Tetragonal Cr4Co4Ga7 from first principles

The starting structure is that of Ni4Ti4Ge7 (I4/mmm), with Ti replaced by Cr, Ge replaced by Ga, and Ni replaced by Co.

Method
VASP relaxed the atoms and the lattice in PBE, with PBE PAW potentials (Cr_pv, Co, Ga_d), a 520 eV cutoff, Gaussian smearing of 0.1 eV and 6×6×6 k-points along the computed cell's own vectors. The spins are collinear and spin–orbit coupling is left out, so no moment has an orbital part. An atom's moment is the part within a sphere round it, so the atoms' moments needn't add up to the cell's. In a test, such moments on V to Ni lay typically 0.2 to 0.4 μB from measured ordered moments. In a test, a search of spin orders like the one below ended with antiparallel spins for three in four known antiferromagnets, and with parallel ones for seven in eight ferromagnets.

Computing times, on virtual CPUs of a shared server
Method | k-points | Work | Runs | Total CPU time
PBE (VASP) | 6×6×6 | 1 cell of 30 atoms, relaxed | 11 | 39 h
A total includes any relaxation, mostly from another method's geometry, and further runs for band edges, spin states, other properties or references, whose cells and meshes can differ.

The PBE formation energy is against the pure elements, each relaxed by the same method, and has no fitted corrections. In a test on known compounds, such values lay typically 0.05 eV per atom from measured enthalpies, and over 0.18 in one case of ten. It doesn't show whether the crystal is stable against other compounds.

Results
Property | Method and value
Net spin moment of the 30-atom cell | PBE gives 2.45 μB
Formation energy | PBE gives −0.026 eV/atom
Volume | PBE gives 14.02 Å³ per atom

In PBE the state given has antiparallel spins that don't cancel, and no gap or one of under 0.1 eV. Its spins started with sizes of 3 μB on Cr. The crystal was first relaxed from a start with parallel spins, and two other patterns of signs were then tried at that geometry. The lower lay 121 meV per atom of Cr below the first state, so it was relaxed in its turn and is the one given. The first had parallel spins, with a net moment of 24.53 μB for this cell. An order that wasn't tried may lie lower. The relaxation kept the symmetry of the atoms and their starting spins. Any distortions of under 0.02 Å were then averaged out.

Structure
The crystal is tetragonal (I4/mmm). Its 30-atom cell in JSON:
{"lattice_angstrom": [[0.0, 0.0, -5.0446], [6.4563, -6.4563, -2.5223], [-6.4563, -6.4563, 2.5223]], "species": ["Cr", "Cr", "Cr", "Cr", "Cr", "Cr", "Cr", "Cr", "Co", "Co", "Co", "Co", "Co", "Co", "Co", "Co", "Ga", "Ga", "Ga", "Ga", "Ga", "Ga", "Ga", "Ga", "Ga", "Ga", "Ga", "Ga", "Ga", "Ga"], "fractional": [[0.8589, 0.0, 0.7178], [0.1411, 0.0, 0.2822], [0.8589, 0.2822, 0.0], [0.1411, 0.7178, 0.0], [0.6943, 0.8057, 0.1943], [0.3057, 0.1943, 0.8057], [0.5, 0.8057, 0.8057], [0.5, 0.1943, 0.1943], [0.097, 0.5, 0.194], [0.403, 0.5, 0.806], [0.097, 0.806, 0.5], [0.403, 0.194, 0.5], [0.597, 0.806, 0.5], [0.903, 0.194, 0.5], [0.597, 0.5, 0.194], [0.903, 0.5, 0.806], [0.8974, 0.6026, 0.3974], [0.1026, 0.3974, 0.6026], [0.5, 0.6026, 0.6026], [0.5, 0.3974, 0.3974], [0.2483, 0.0, 0.0], [0.7517, 0.0, 0.0], [0.6998, 0.0, 0.3997], [0.3002, 0.0, 0.6003], [0.6998, 0.6003, 0.0], [0.3002, 0.3997, 0.0], [0.7088, 0.2912, 0.7088], [0.2912, 0.7088, 0.2912], [0.0, 0.2912, 0.2912], [0.0, 0.7088, 0.7088]]}

Spin moments in μB, in the same order of atoms:
PBE: 3.23 3.23 3.23 3.23 −3.14 −3.14 −3.14 −3.14 0.22 0.22 0.22 0.22 0.22 0.22 0.22 0.22 0.03 0.03 0.03 0.03 0.00 0.00 −0.01 −0.01 −0.01 −0.01 0.01 0.01 0.01 0.01